Relaxed structures: Al5N3O3

One point defect at a time was put into Al5N3O3: O vacancy (2-fold site); O interstitial. The perfect cell has 44 atoms. Its lattice was held, and the atoms relaxed.

Al5N3O3 (Pmm2), relaxed in HSE06:
{"group": "Pmm2", "cell": {"a": 3.059, "b": 9.29, "c": 4.372}, "sites": [["Al", "1a", 0, 0, 0.9997], ["Al", "2g", 0, 0.3348, 0.0105], ["Al", "2h", 0.5, 0.1648, 0.5039], ["N", "1c", 0.5, 0, 0.2524], ["N", "2g", 0, 0.1694, 0.7493], ["O", "1b", 0, 0.5, 0.8505], ["O", "2h", 0.5, 0.3063, 0.2286]]}

A neutral O vacancy (2-fold site) in Al5N3O3 (Pmm2), 44-atom cell, relaxed in HSE06:
{"group": "Amm2", "cell": {"a": 9.29, "b": 12.235, "c": 8.744}, "sites": [["Al", "2a", 0, 0, 0.5012], ["Al", "2a", 0, 0, 0.9997], ["Al", "4c", 0.3341, 0, 0.9962], ["Al", "4c", 0.3545, 0, 0.4921], ["Al", "4d", 0, 0.2494, 0.0001], ["Al", "8f", 0.1651, 0.1247, 0.2495], ["Al", "8f", 0.1661, 0.1246, 0.7468], ["Al", "8f", 0.3345, 0.2498, 0.4949], ["N", "4c", 0.1691, 0, 0.1258], ["N", "4c", 0.176, 0, 0.6236], ["N", "4d", 0, 0.1246, 0.8723], ["N", "4d", 0, 0.1251, 0.3749], ["N", "8f", 0.1696, 0.2494, 0.1255], ["O", "2b", 0.5, 0, 0.0751], ["O", "4e", 0.5, 0.2443, 0.5758], ["O", "8f", 0.3078, 0.1249, 0.8858], ["O", "8f", 0.3084, 0.1256, 0.3849]]}

A neutral O vacancy (2-fold site) in Al5N3O3 (Pmm2), 44-atom cell, relaxed in PBEsol:
{"group": "Amm2", "cell": {"a": 9.303, "b": 12.257, "c": 8.759}, "sites": [["Al", "2a", 0, 0, 0.5012], ["Al", "2a", 0, 0, 0.9994], ["Al", "4c", 0.3346, 0, 0.9965], ["Al", "4c", 0.355, 0, 0.4929], ["Al", "4d", 0, 0.2494, 0], ["Al", "8f", 0.1653, 0.1247, 0.2493], ["Al", "8f", 0.1665, 0.1246, 0.7466], ["Al", "8f", 0.335, 0.2498, 0.4951], ["N", "4c", 0.1692, 0, 0.1253], ["N", "4c", 0.1763, 0, 0.623], ["N", "4d", 0, 0.1246, 0.872], ["N", "4d", 0, 0.125, 0.3747], ["N", "8f", 0.1697, 0.2494, 0.125], ["O", "2b", 0.5, 0, 0.0787], ["O", "4e", 0.5, 0.2436, 0.5792], ["O", "8f", 0.3095, 0.1249, 0.8851], ["O", "8f", 0.3098, 0.1256, 0.3841]]}

A neutral O vacancy (2-fold site) in Al5N3O3 (Pmm2), 44-atom cell, relaxed in r2SCAN:
{"group": "Amm2", "cell": {"a": 9.285, "b": 12.235, "c": 8.738}, "sites": [["Al", "2a", 0, 0, 0.5008], ["Al", "2a", 0, 0, 0.9994], ["Al", "4c", 0.3346, 0, 0.9965], ["Al", "4c", 0.3549, 0, 0.4924], ["Al", "4d", 0, 0.2495, 0.9999], ["Al", "8f", 0.1656, 0.1247, 0.2493], ["Al", "8f", 0.1666, 0.1246, 0.7466], ["Al", "8f", 0.335, 0.2499, 0.4951], ["N", "4c", 0.1692, 0, 0.1255], ["N", "4c", 0.176, 0, 0.6233], ["N", "4d", 0, 0.1246, 0.872], ["N", "4d", 0, 0.1251, 0.3745], ["N", "8f", 0.1697, 0.2494, 0.1252], ["O", "2b", 0.5, 0, 0.0778], ["O", "4e", 0.5, 0.2446, 0.5781], ["O", "8f", 0.3089, 0.1248, 0.8855], ["O", "8f", 0.3093, 0.1257, 0.3845]]}

A neutral O interstitial in Al5N3O3 (Pmm2), 44-atom cell, relaxed in HSE06:
45
Lattice="-6.1173 0 -4.372 6.1173 0 -4.372 0 -9.2902 0" pbc="T T T"
Al 0.036 -6.123 -8.685
Al 0.01 -3.085 -8.707
N 1.51 -9.263 -7.617
O 1.41 -6.236 -7.486
Al -1.46 -7.782 -6.659
Al -1.542 -1.525 -6.571
Al 1.495 -7.729 -6.509
Al 1.513 -1.504 -6.535
N -3.065 -8.023 -5.807
N 3.056 -7.701 -5.48
N -3.056 -1.565 -5.479
N -0.024 -1.562 -5.487
N 3.06 -1.573 -5.493
N -0.061 -7.694 -5.442
O 3.056 -4.645 -5.095
O -0.035 -4.609 -5.049
O -3.061 -4.585 -4.891
O -3.023 -7.398 -4.517
Al 3.059 -3.113 -4.367
Al -0.036 -0.002 -4.398
Al 3.059 -0.003 -4.412
Al -3.055 -9.264 -4.338
Al 3.054 -6.166 -4.346
Al -0.048 -6.123 -4.311
Al -0.007 -3.085 -4.336
Al -3.057 -3.008 -4.318
Al -3.06 -5.823 -3.774
O 1.513 -6.416 -3.416
O 4.595 -6.417 -3.415
O -4.595 -2.805 -3.365
O -1.52 -2.807 -3.365
O 1.541 -2.848 -3.4
O 4.578 -2.85 -3.4
N 1.508 -0.021 -3.346
N 4.611 -0.024 -3.349
N -1.505 -9.267 -3.24
O -1.413 -6.225 -3.098
Al 1.451 -7.778 -2.285
Al -1.51 -1.507 -2.161
Al 1.545 -1.524 -2.198
Al -1.5 -7.728 -2.136
N 0.053 -7.693 -1.069
N 0.028 -1.564 -1.114
O 0.03 -4.608 -0.676
Al 0.038 -0.002 -0.028

A neutral O interstitial in Al5N3O3 (Pmm2), 44-atom cell, relaxed in PBEsol:
45
Lattice="-6.1286 0 -4.3795 6.1286 0 -4.3795 0 -9.3028 0" pbc="T T T"
Al 0.01 -6.129 -8.707
Al 0.016 -3.095 -8.721
N 1.527 -9.266 -7.638
O 1.404 -6.257 -7.525
Al -1.484 -7.797 -6.668
Al -1.537 -1.533 -6.583
Al 1.488 -7.74 -6.52
Al 1.526 -1.502 -6.547
N -3.101 -8.034 -5.807
N -0.071 -7.706 -5.452
N 3.048 -7.711 -5.484
N -3.051 -1.568 -5.486
N -0.015 -1.566 -5.495
N 3.071 -1.577 -5.497
O 3.048 -4.654 -5.14
O -0.049 -4.619 -5.089
O -3.082 -4.594 -4.926
O -2.861 -7.382 -4.532
Al 3.039 -6.17 -4.356
Al 3.068 -3.124 -4.38
Al -0.031 -0.003 -4.401
Al 3.066 -0.002 -4.415
Al -3.045 -9.279 -4.347
Al -0.079 -6.13 -4.319
Al -0.001 -3.097 -4.348
Al -3.056 -3.016 -4.327
Al -3.074 -5.813 -3.77
O 1.493 -6.405 -3.419
O 4.581 -6.411 -3.409
O 1.548 -2.865 -3.4
O 4.589 -2.873 -3.4
O -4.597 -2.822 -3.361
O -1.517 -2.83 -3.363
N 4.626 -0.03 -3.355
N 1.516 -0.015 -3.341
N -1.499 -9.289 -3.235
O -1.421 -6.196 -3.057
Al 1.431 -7.771 -2.281
Al -1.504 -1.518 -2.157
Al 1.556 -1.527 -2.198
Al -1.517 -7.737 -2.137
N 0.032 -7.7 -1.063
N 0.038 -1.571 -1.109
O 0.021 -4.615 -0.704
Al 0.043 -0.002 -0.03

A neutral O interstitial in Al5N3O3 (Pmm2), 44-atom cell, relaxed in r2SCAN:
45
Lattice="-6.1175 0 -4.3688 6.1175 0 -4.3688 0 -9.2846 0" pbc="T T T"
Al 0.035 -6.114 -8.682
Al 0.01 -3.088 -8.703
N 1.51 -9.259 -7.608
O 1.406 -6.222 -7.477
Al -1.461 -7.77 -6.651
Al -1.541 -1.528 -6.564
Al 1.493 -7.72 -6.502
Al 1.514 -1.509 -6.528
N -3.067 -8.022 -5.806
N 3.055 -7.695 -5.475
N -3.056 -1.566 -5.473
N -0.024 -1.563 -5.481
N 3.06 -1.574 -5.486
N -0.062 -7.687 -5.435
O -0.035 -4.606 -5.068
O 3.055 -4.642 -5.116
O -3.062 -4.589 -4.908
O -3.015 -7.392 -4.494
Al 3.06 -3.116 -4.367
Al -6.08 -0.002 -4.394
Al -0.036 -0.002 -4.392
Al 3.059 -0.002 -4.407
Al -3.054 -9.256 -4.332
Al 3.053 -6.157 -4.345
Al -0.049 -6.113 -4.31
Al -0.007 -3.088 -4.335
Al -3.057 -3.013 -4.32
Al -3.061 -5.808 -3.764
O 1.513 -6.399 -3.411
O 4.593 -6.401 -3.409
O 1.541 -2.857 -3.395
O 4.578 -2.859 -3.395
O -4.593 -2.816 -3.36
O -1.521 -2.818 -3.36
N 1.509 -0.019 -3.34
N 4.611 -0.022 -3.343
N -1.504 -9.265 -3.233
O -1.41 -6.208 -3.088
Al 1.449 -7.765 -2.28
Al -1.509 -1.513 -2.157
Al 1.545 -1.527 -2.194
Al -1.5 -7.72 -2.133
N 0.052 -7.686 -1.064
N 0.028 -1.565 -1.11
O 0.029 -4.605 -0.697
